Relaxed structures: V2AlC

In V2AlC, one V atom in 16 was replaced by Mg or Cu. All runs used one cell of 32 atoms, in which the atoms and the lattice relaxed.

V2AlC (P63/mmc), relaxed in r2SCAN+rVV10:
{"group": "P6_3/mmc", "cell": {"a": 2.879, "c": 13.099}, "sites": [["Al", "2c", "1/3", "2/3", 0.25], ["C", "2a", 0, 0, 0], ["V", "4f", "1/3", "2/3", 0.5859]]}

Mg substituting for V in V2AlC (P63/mmc), 1 in 16, relaxed in r2SCAN:
{"group": "P3m1", "cell": {"a": 5.79, "c": 13.222}, "sites": [["Al", "1a", 0, 0, 0.2495], ["Al", "1c", "2/3", "1/3", 0.7484], ["Al", "3d", 0.0022, 0.5011, 0.249], ["Al", "3d", 0.1701, 0.3401, 0.7555], ["C", "1b", "1/3", "2/3", 0.0013], ["C", "1b", "1/3", "2/3", 0.4997], ["C", "3d", 0.3331, 0.1665, 0.0012], ["C", "3d", 0.3425, 0.1713, 0.4957], ["Mg", "1a", 0, 0, 0.5939], ["V", "1a", 0, 0, 0.9155], ["V", "1c", "2/3", "1/3", 0.0866], ["V", "1c", "2/3", "1/3", 0.4079], ["V", "3d", 0.1664, 0.3328, 0.0859], ["V", "3d", 0.1664, 0.3329, 0.4136], ["V", "3d", 0.5006, 0.0011, 0.9172], ["V", "3d", 0.5033, 0.0066, 0.581]]}

Mg substituting for V in V2AlC (P63/mmc), 1 in 16, relaxed in PBEsol:
{"group": "P3m1", "cell": {"a": 5.776, "c": 13.139}, "sites": [["Al", "1a", 0, 0, 0.2493], ["Al", "1c", "2/3", "1/3", 0.7484], ["Al", "3d", 0.0018, 0.5009, 0.2488], ["Al", "3d", 0.1703, 0.3406, 0.7558], ["C", "1b", "1/3", "2/3", 0.0014], ["C", "1b", "1/3", "2/3", 0.4994], ["C", "3d", 0.3329, 0.1665, 0.0013], ["C", "3d", 0.3418, 0.1709, 0.4957], ["Mg", "1a", 0, 0, 0.5942], ["V", "1a", 0, 0, 0.9164], ["V", "1c", "2/3", "1/3", 0.0859], ["V", "1c", "2/3", "1/3", 0.4082], ["V", "3d", 0.1664, 0.3329, 0.0853], ["V", "3d", 0.1665, 0.3331, 0.4137], ["V", "3d", 0.5005, 0.001, 0.9178], ["V", "3d", 0.5031, 0.0063, 0.5805]]}

Mg substituting for V in V2AlC (P63/mmc), 1 in 16, relaxed in r2SCAN+rVV10:
{"group": "P3m1", "cell": {"a": 5.779, "c": 13.204}, "sites": [["Al", "1a", 0, 0, 0.2495], ["Al", "1c", "2/3", "1/3", 0.7484], ["Al", "3d", 0.0021, 0.5011, 0.249], ["Al", "3d", 0.17, 0.34, 0.7554], ["C", "1b", "1/3", "2/3", 0.0013], ["C", "1b", "1/3", "2/3", 0.4997], ["C", "3d", 0.3331, 0.1665, 0.0012], ["C", "3d", 0.3424, 0.1712, 0.4957], ["Mg", "1a", 0, 0, 0.5939], ["V", "1a", 0, 0, 0.9154], ["V", "1c", "2/3", "1/3", 0.0868], ["V", "1c", "2/3", "1/3", 0.4079], ["V", "3d", 0.1664, 0.3328, 0.0861], ["V", "3d", 0.1664, 0.3329, 0.4134], ["V", "3d", 0.5006, 0.0011, 0.9171], ["V", "3d", 0.5033, 0.0065, 0.5812]]}

Mg substituting for V in V2AlC (P63/mmc), 1 in 16, relaxed in HSE06:
{"group": "P3m1", "cell": {"a": 5.752, "c": 13.147}, "sites": [["Al", "1a", 0, 0, 0.2495], ["Al", "1c", "2/3", "1/3", 0.748], ["Al", "3d", 0.0025, 0.5013, 0.2488], ["Al", "3d", 0.1699, 0.3399, 0.7561], ["C", "1b", "1/3", "2/3", 0.0013], ["C", "1b", "1/3", "2/3", 0.5], ["C", "3d", 0.3331, 0.1666, 0.0014], ["C", "3d", 0.3436, 0.1718, 0.4953], ["Mg", "1a", 0, 0, 0.594], ["V", "1a", 0, 0, 0.9158], ["V", "1c", "2/3", "1/3", 0.0865], ["V", "1c", "2/3", "1/3", 0.4073], ["V", "3d", 0.1663, 0.3326, 0.0856], ["V", "3d", 0.1666, 0.3331, 0.4136], ["V", "3d", 0.5008, 0.0016, 0.9177], ["V", "3d", 0.5036, 0.0072, 0.5806]]}

Mg substituting for V in V2AlC (P63/mmc), 1 in 16, relaxed in HSEsol:
{"group": "P3m1", "cell": {"a": 5.719, "c": 13.067}, "sites": [["Al", "1a", 0, 0, 0.2495], ["Al", "1c", "2/3", "1/3", 0.748], ["Al", "3d", 0.0025, 0.5012, 0.2488], ["Al", "3d", 0.1699, 0.3399, 0.7562], ["C", "1b", "1/3", "2/3", 0.0014], ["C", "1b", "1/3", "2/3", 0.4999], ["C", "3d", 0.3331, 0.1665, 0.0013], ["C", "3d", 0.3435, 0.1717, 0.4953], ["Mg", "1a", 0, 0, 0.5941], ["V", "1a", 0, 0, 0.9159], ["V", "1c", "2/3", "1/3", 0.0864], ["V", "1c", "2/3", "1/3", 0.4071], ["V", "3d", 0.1663, 0.3326, 0.0855], ["V", "3d", 0.1666, 0.3333, 0.4135], ["V", "3d", 0.5007, 0.0015, 0.9178], ["V", "3d", 0.5035, 0.0071, 0.5807]]}

Cu substituting for V in V2AlC (P63/mmc), 1 in 16, relaxed in r2SCAN:
{"group": "P3m1", "cell": {"a": 5.772, "c": 13.128}, "sites": [["Al", "1a", 0, 0, 0.2499], ["Al", "1c", "2/3", "1/3", 0.7486], ["Al", "3d", 0.0021, 0.5011, 0.2499], ["Al", "3d", 0.1652, 0.3303, 0.7505], ["C", "1b", "1/3", "2/3", 0.0002], ["C", "1b", "1/3", "2/3", 0.5009], ["C", "3d", 0.3335, 0.1668, 0.9999], ["C", "3d", 0.3402, 0.1701, 0.4988], ["Cu", "1a", 0, 0, 0.5954], ["V", "1a", 0, 0, 0.9143], ["V", "1c", "2/3", "1/3", 0.086], ["V", "1c", "2/3", "1/3", 0.4101], ["V", "3d", 0, 0.5, 0.9147], ["V", "3d", 0.1657, 0.3314, 0.4154], ["V", "3d", 0.1665, 0.3329, 0.0855], ["V", "3d", 0.5018, 0.0037, 0.5836]]}

Cu substituting for V in V2AlC (P63/mmc), 1 in 16, relaxed in PBEsol:
{"group": "P3m1", "cell": {"a": 5.756, "c": 13.042}, "sites": [["Al", "1a", 0, 0, 0.2497], ["Al", "1c", "2/3", "1/3", 0.7487], ["Al", "3d", 0.0016, 0.5008, 0.2498], ["Al", "3d", 0.1653, 0.3307, 0.7506], ["C", "1b", "1/3", "2/3", 0.0003], ["C", "1b", "1/3", "2/3", 0.5005], ["C", "3d", 0.3335, 0.1667, 0.9999], ["C", "3d", 0.3387, 0.1693, 0.4994], ["Cu", "1a", 0, 0, 0.5942], ["V", "1a", 0, 0, 0.9152], ["V", "1c", "2/3", "1/3", 0.0853], ["V", "1c", "2/3", "1/3", 0.4105], ["V", "3d", 0.0001, 0.5, 0.9153], ["V", "3d", 0.1659, 0.3317, 0.4154], ["V", "3d", 0.1665, 0.333, 0.0849], ["V", "3d", 0.5017, 0.0033, 0.5832]]}

Cu substituting for V in V2AlC (P63/mmc), 1 in 16, relaxed in r2SCAN+rVV10:
{"group": "P3m1", "cell": {"a": 5.759, "c": 13.11}, "sites": [["Al", "1a", 0, 0, 0.25], ["Al", "1c", "2/3", "1/3", 0.7486], ["Al", "3d", 0.0021, 0.501, 0.2499], ["Al", "3d", 0.1651, 0.3302, 0.7504], ["C", "1b", "1/3", "2/3", 0.0003], ["C", "1b", "1/3", "2/3", 0.5009], ["C", "3d", 0.3335, 0.1668, 0.9998], ["C", "3d", 0.34, 0.17, 0.4989], ["Cu", "1a", 0, 0, 0.5952], ["V", "1a", 0, 0, 0.9141], ["V", "1c", "2/3", "1/3", 0.0862], ["V", "1c", "2/3", "1/3", 0.4101], ["V", "3d", 0.0001, 0.5, 0.9145], ["V", "3d", 0.1657, 0.3315, 0.4152], ["V", "3d", 0.1664, 0.3329, 0.0857], ["V", "3d", 0.5018, 0.0036, 0.5838]]}

Cu substituting for V in V2AlC (P63/mmc), 1 in 16, relaxed in HSE06:
{"group": "P3m1", "cell": {"a": 5.735, "c": 13.057}, "sites": [["Al", "1a", 0, 0, 0.2501], ["Al", "1c", "2/3", "1/3", 0.7483], ["Al", "3d", 0.003, 0.5015, 0.2497], ["Al", "3d", 0.1655, 0.3309, 0.7512], ["C", "1b", "1/3", "2/3", 0.0005], ["C", "1b", "1/3", "2/3", 0.5014], ["C", "3d", 0.3336, 0.1668, 0], ["C", "3d", 0.3431, 0.1715, 0.4979], ["Cu", "1a", 0, 0, 0.5947], ["V", "1a", 0, 0, 0.9143], ["V", "1c", "2/3", "1/3", 0.086], ["V", "1c", "2/3", "1/3", 0.4094], ["V", "3d", 0, 0.5, 0.9153], ["V", "3d", 0.1659, 0.3318, 0.4156], ["V", "3d", 0.1663, 0.3326, 0.0853], ["V", "3d", 0.502, 0.004, 0.5835]]}

Cu substituting for V in V2AlC (P63/mmc), 1 in 16, relaxed in HSEsol:
{"group": "P3m1", "cell": {"a": 5.701, "c": 12.974}, "sites": [["Al", "1a", 0, 0, 0.2501], ["Al", "1c", "2/3", "1/3", 0.7484], ["Al", "3d", 0.0028, 0.5014, 0.2498], ["Al", "3d", 0.1653, 0.3306, 0.751], ["C", "1b", "1/3", "2/3", 0.0005], ["C", "1b", "1/3", "2/3", 0.5014], ["C", "3d", 0.3335, 0.1668, 0], ["C", "3d", 0.3426, 0.1713, 0.4982], ["Cu", "1a", 0, 0, 0.5939], ["V", "1a", 0, 0, 0.9143], ["V", "1c", "2/3", "1/3", 0.0859], ["V", "1c", "2/3", "1/3", 0.4095], ["V", "3d", 0.0002, 0.5001, 0.9153], ["V", "3d", 0.166, 0.332, 0.4155], ["V", "3d", 0.1663, 0.3326, 0.0853], ["V", "3d", 0.5019, 0.0039, 0.5837]]}
